Relaxed structures: In2SeS

In In2SeS, one Se atom in 8 was replaced by Cl, Te or I. All runs used one cell of 32 atoms, in which the atoms and the lattice relaxed.

Cl substituting for Se in In2SeS (P-6m2), 1 in 8, spin-polarized, relaxed in PBE+D3(BJ) (VASP):
{"group": "P3m1", "cell": {"a": 7.918, "c": 16.36}, "sites": [["Cl", "1a", 0, 0, 0.835], ["In", "1b", "1/3", "2/3", 0.0844], ["In", "1b", "1/3", "2/3", 0.9139], ["In", "1c", "2/3", "1/3", 0.414], ["In", "1c", "2/3", "1/3", 0.5854], ["In", "3d", 0.1664, 0.3327, 0.414], ["In", "3d", 0.1664, 0.3328, 0.5852], ["In", "3d", 0.3387, 0.1693, 0.0869], ["In", "3d", 0.3487, 0.1743, 0.9167], ["S", "1b", "1/3", "2/3", 0.3448], ["S", "1b", "1/3", "2/3", 0.6547], ["S", "3d", 0.3331, 0.1665, 0.6552], ["S", "3d", 0.3337, 0.1668, 0.3441], ["Se", "1a", 0, 0, 0.1643], ["Se", "3d", 0.0007, 0.5003, 0.8311], ["Se", "3d", 0.004, 0.502, 0.168]]}

Te substituting for Se in In2SeS (P-6m2), 1 in 8, relaxed in PBE+D3(BJ) (VASP):
{"group": "P3m1", "cell": {"a": 7.945, "c": 16.452}, "sites": [["In", "1b", "1/3", "2/3", 0.086], ["In", "1b", "1/3", "2/3", 0.9164], ["In", "1c", "2/3", "1/3", 0.4124], ["In", "1c", "2/3", "1/3", 0.5822], ["In", "3d", 0.1667, 0.3335, 0.4137], ["In", "3d", 0.1671, 0.3341, 0.584], ["In", "3d", 0.3347, 0.1674, 0.0874], ["In", "3d", 0.3379, 0.1689, 0.9184], ["S", "1b", "1/3", "2/3", 0.3449], ["S", "1b", "1/3", "2/3", 0.6537], ["S", "3d", 0.3324, 0.1662, 0.3446], ["S", "3d", 0.335, 0.1675, 0.652], ["Se", "1a", 0, 0, 0.1667], ["Se", "3d", 0.0013, 0.5006, 0.1677], ["Se", "3d", 0.5004, 0.0009, 0.8369], ["Te", "1a", 0, 0, 0.8234]]}

I substituting for Se in In2SeS (P-6m2), 1 in 8, spin-polarized, relaxed in PBE+D3(BJ) (VASP):
{"group": "P3m1", "cell": {"a": 7.958, "c": 16.442}, "sites": [["I", "1a", 0, 0, 0.8325], ["In", "1b", "1/3", "2/3", 0.0849], ["In", "1b", "1/3", "2/3", 0.9149], ["In", "1c", "2/3", "1/3", 0.4125], ["In", "1c", "2/3", "1/3", 0.5827], ["In", "3d", 0.1667, 0.3335, 0.4127], ["In", "3d", 0.1669, 0.3337, 0.5832], ["In", "3d", 0.3306, 0.1653, 0.09], ["In", "3d", 0.3793, 0.1896, 0.9223], ["S", "1b", "1/3", "2/3", 0.3441], ["S", "1b", "1/3", "2/3", 0.6525], ["S", "3d", 0.3334, 0.1667, 0.3441], ["S", "3d", 0.3339, 0.167, 0.6516], ["Se", "1a", 0, 0, 0.1716], ["Se", "3d", 0.0028, 0.5014, 0.167], ["Se", "3d", 0.0055, 0.5027, 0.8307]]}
